Trigonal VCrN from first principles

VCrN was built from Cr2N (P-31m) by making a 2 + 2 superlattice of Cr and V (0001) planes.

r2SCAN: meta-GGA DFT (our DFT code), gave the structure
HSE06: hybrid DFT (our DFT code), relaxed for itself
PBEsol: plane-wave DFT (our DFT code), relaxed for itself
PET-OMat-S: machine-learned potential, relaxed for itself

Computing times, on virtual CPUs of a shared AMD EPYC server
Method | k-points | One run
r2SCAN (our DFT code) | 8×8×4 | 80 s on 1 CPU
r2SCAN (VASP) | 8×8×4 | not given
PBEsol (our DFT code) | 8×8×4 | 35 s on 1 CPU
TASK (VASP) | 8×8×4 | not given
r2SCAN+rVV10 (our DFT code) | 8×8×4 | 59 s on 1 CPU
HSE06 (our DFT code) | 8×8×4 | 77 s on 12 CPUs
PET-OMat-S | n/a | under 1 s on 1 CPU
PBEsol+DMFT (w2dynamics) | 8×8×4 | not given
One run is the wall time to compute the 18-atom cell from scratch, at fixed geometry with those k-points, plus any analysis of its bands, orbitals and charges, which differs between methods. DMFT's k-points and times are for primitive cells, which can have fewer atoms, and one run covers its bands and all the iterations of its loop.

The properties listed below are for a state with no moment on Cr. HSE06 tends to make a metal's bands too wide and its moments too large, so a GGA is often nearer to measurement. The density of states is a broadened average over interpolated bands, and can be 20% or more from the value at the Fermi level itself.

The crystal is trigonal, P-31m (No. 162), with a = 4.819 Å, c = 8.845 Å. Its sites are N 2e (0, 0, 0.258), 2c (1/3, 2/3, 0), 2d (1/3, 2/3, 1/2); V 6k (0, 0.6652, 0.130); Cr 6k (0, 0.3304, 0.377).

Property | r2SCAN | HSE06 | PBEsol | PET-OMat-S
Formation energy (eV/atom) | −0.663 | −0.326 | −0.820 | −0.728
Volume per atom (Å³) | 9.88 | 9.63 | 9.74 | 10.06
Bulk modulus (GPa) | n/a | n/a | 303 | 257
Density of states within 0.4 eV of E_F (states/eV per atom) | 0.88 | 0.60 | 0.89 | n/a
Shear modulus (GPa) | n/a | n/a | 155 | 122
Debye temperature from elasticity (K) | n/a | n/a | 750 | 671

It has no band gap in r2SCAN, and the states at the Fermi level are mainly Cr d and V d. It has none in HSE06 either. Local-orbital LDA in the program CP2K disagrees on the formation energy, giving −1.026 eV/atom. Dynamical mean-field theory (PBEsol+DMFT in w2dynamics; U = 5.7 eV and J = 0.7 eV on Cr d; U = 5.8 eV and J = 0.64 eV on V d; a static U of 6 eV on N p) describes the paramagnet at 600 K. Such results depend on U and J, and some true Mott insulators stay metals. The paramagnet is a Fermi liquid. It has a mass enhancement of 1.5 and no large unscreened d moment.

At 0 K, PBEsol finds no imaginary vibration at the zone centre.